Relaxed structures: Ag2CuSnSe4

One point defect at a time was put into Ag2CuSnSe4: Cu-on-Ag antisite; Se-on-Sn antisite; Ag-on-Sn antisite. The perfect cell has 32 atoms. Its lattice was held, and the atoms relaxed.

A neutral Cu-on-Ag antisite in Ag2CuSnSe4 (I-42m), 32-atom cell, relaxed in r2SCAN:
{"group": "I-4", "cell": {"a": 8.069, "c": 24.965}, "sites": [["Ag", "2a", 0, 0, 0], ["Ag", "2c", 0, 0.5, 0.25], ["Ag", "2d", 0, 0.5, 0.75], ["Ag", "4e", 0, 0, 0.246], ["Ag", "4f", 0, 0.5, 0.5018], ["Cu", "2b", 0, 0, 0.5], ["Cu", "8g", 0.2459, 0.7541, 0.3772], ["Se", "8g", 0.0134, 0.7444, 0.8198], ["Se", "8g", 0.0134, 0.2336, 0.5612], ["Se", "8g", 0.0135, 0.2519, 0.0662], ["Se", "8g", 0.0143, 0.7537, 0.3162], ["Sn", "8g", 0.2452, 0.2466, 0.3767]]}

A neutral Cu-on-Ag antisite in Ag2CuSnSe4 (I-42m), 32-atom cell, relaxed in PBEsol:
{"group": "I-4", "cell": {"a": 8.031, "c": 24.478}, "sites": [["Ag", "2a", 0, 0, 0], ["Ag", "2c", 0, 0.5, 0.25], ["Ag", "2d", 0, 0.5, 0.75], ["Ag", "4e", 0, 0, 0.2462], ["Ag", "4f", 0, 0.5, 0.5017], ["Cu", "2b", 0, 0, 0.5], ["Cu", "8g", 0.2453, 0.7546, 0.377], ["Se", "8g", 0.0161, 0.2343, 0.5604], ["Se", "8g", 0.0165, 0.7535, 0.315], ["Se", "8g", 0.0167, 0.2518, 0.0652], ["Se", "8g", 0.017, 0.745, 0.8184], ["Sn", "8g", 0.2462, 0.2468, 0.3766]]}

A neutral Se-on-Sn antisite in Ag2CuSnSe4 (I-42m), 32-atom cell, relaxed in r2SCAN:
{"group": "I-4m2", "cell": {"a": 8.069, "c": 24.965}, "sites": [["Ag", "16j", 0.2424, 0.2485, 0.1244], ["Cu", "4e", 0, 0, 0.2514], ["Cu", "4f", 0, 0.5, 0.5019], ["Se", "2a", 0, 0, 0], ["Se", "8i", 0, 0.2352, 0.808], ["Se", "8i", 0, 0.238, 0.309], ["Se", "8i", 0, 0.261, 0.5597], ["Se", "8i", 0, 0.2692, 0.0561], ["Sn", "2b", 0, 0, 0.5], ["Sn", "2c", 0, 0.5, 0.25], ["Sn", "2d", 0, 0.5, 0.75]]}

A neutral Se-on-Sn antisite in Ag2CuSnSe4 (I-42m), 32-atom cell, relaxed in PBEsol:
{"group": "I-4m2", "cell": {"a": 8.031, "c": 24.478}, "sites": [["Ag", "16j", 0.2425, 0.2482, 0.1244], ["Cu", "4e", 0, 0, 0.2517], ["Cu", "4f", 0, 0.5, 0.5025], ["Se", "2a", 0, 0, 0], ["Se", "8i", 0, 0.232, 0.809], ["Se", "8i", 0, 0.2356, 0.3103], ["Se", "8i", 0, 0.2637, 0.5609], ["Se", "8i", 0, 0.2708, 0.0569], ["Sn", "2b", 0, 0, 0.5], ["Sn", "2c", 0, 0.5, 0.25], ["Sn", "2d", 0, 0.5, 0.75]]}

A neutral Ag-on-Sn antisite in Ag2CuSnSe4 (I-42m), 32-atom cell, relaxed in r2SCAN:
{"group": "I-4m2", "cell": {"a": 8.069, "c": 24.965}, "sites": [["Ag", "2a", 0, 0, 0], ["Ag", "16j", 0.2393, 0.2526, 0.1232], ["Cu", "4e", 0, 0, 0.2495], ["Cu", "4f", 0, 0.5, 0.0005], ["Se", "8i", 0, 0.2361, 0.3086], ["Se", "8i", 0, 0.2368, 0.8092], ["Se", "8i", 0, 0.2637, 0.5593], ["Se", "8i", 0, 0.2669, 0.0558], ["Sn", "2b", 0, 0, 0.5], ["Sn", "2c", 0, 0.5, 0.25], ["Sn", "2d", 0, 0.5, 0.75]]}

A neutral Ag-on-Sn antisite in Ag2CuSnSe4 (I-42m), 32-atom cell, relaxed in PBEsol:
{"group": "I-4m2", "cell": {"a": 8.031, "c": 24.478}, "sites": [["Ag", "2a", 0, 0, 0], ["Ag", "16j", 0.2401, 0.2519, 0.1232], ["Cu", "4e", 0, 0, 0.25], ["Cu", "4f", 0, 0.5, 0.0003], ["Se", "8i", 0, 0.2332, 0.8102], ["Se", "8i", 0, 0.2336, 0.3101], ["Se", "8i", 0, 0.2658, 0.056], ["Se", "8i", 0, 0.2667, 0.5603], ["Sn", "2b", 0, 0, 0.5], ["Sn", "2c", 0, 0.5, 0.25], ["Sn", "2d", 0, 0.5, 0.75]]}
